Relaxed structures: RuIr3O8

Films of RuIr3O8 were cut with (010) or (100) faces. Each has the bulk's composition, and bare surfaces. Indices refer to the conventional cell of the ordered crystal (Cmmm). On the tetragonal axes of the simpler crystal in which Ru and Ir aren't told apart, (010) is of the type {110} and (100) is of the type {110}. The in-plane lattice was held at the bulk's, and all atoms relaxed.

The (010) surface of RuIr3O8 (Cmmm), 9.5 Å film, relaxed in PBEsol (VASP):
36
Lattice="6.2976 0 0 0 6.3326 0 0 0 21.7524" pbc="T T F"
O 1.599 0 6.524
O 4.698 0 6.524
Ru 3.149 0 7.624
O 0 1.965 7.632
O 3.149 1.963 7.617
O 0 4.368 7.632
O 3.149 4.369 7.617
Ir 0 0 7.683
Ir 1.578 3.166 7.745
Ir 4.719 3.166 7.745
O 1.604 0 8.91
O 4.694 0 8.91
O 1.592 3.166 9.672
O 4.706 3.166 9.672
Ir 1.582 0 10.876
Ir 4.716 0 10.876
O 0 1.21 10.876
O 3.149 1.223 10.876
Ir 0 3.166 10.876
Ru 3.149 3.166 10.876
O 0 5.123 10.876
O 3.149 5.11 10.876
O 1.592 3.166 12.08
O 4.706 3.166 12.08
O 1.604 0 12.842
O 4.694 0 12.842
Ir 1.578 3.166 14.008
Ir 4.719 3.166 14.008
Ir 0 0 14.07
Ru 3.149 0 14.129
O 0 1.965 14.121
O 3.149 1.963 14.136
O 0 4.368 14.121
O 3.149 4.369 14.136
O 1.599 0 15.228
O 4.698 0 15.228

The (100) surface of RuIr3O8 (Cmmm), 9.5 Å film, relaxed in PBEsol (VASP):
36
Lattice="6.2976 0 0 0 6.3351 0 0 0 21.7876" pbc="T T F"
O 0 3.168 6.526
O 3.149 3.168 6.516
Ir 0 0 7.75
O 1.589 1.202 7.669
O 4.708 1.202 7.669
Ir 1.579 3.168 7.69
Ir 4.718 3.168 7.69
O 1.589 5.133 7.669
O 4.708 5.133 7.669
Ru 3.149 0 7.801
O 0 3.168 8.931
O 3.149 3.168 8.952
O 0 0 9.685
O 3.149 0 9.665
Ir 1.58 0 10.894
Ir 4.717 0 10.894
O 1.587 1.961 10.894
O 4.71 1.961 10.894
Ir 0 3.168 10.894
Ru 3.149 3.168 10.894
O 1.587 4.374 10.894
O 4.71 4.374 10.894
O 0 0 12.103
O 3.149 0 12.122
O 3.149 3.168 12.836
O 0 3.168 12.856
Ir 0 0 14.038
Ru 3.149 0 13.987
O 1.589 1.202 14.119
O 4.708 1.202 14.119
Ir 1.579 3.168 14.097
Ir 4.718 3.168 14.097
O 1.589 5.133 14.119
O 4.708 5.133 14.119
O 0 3.168 15.261
O 3.149 3.168 15.272
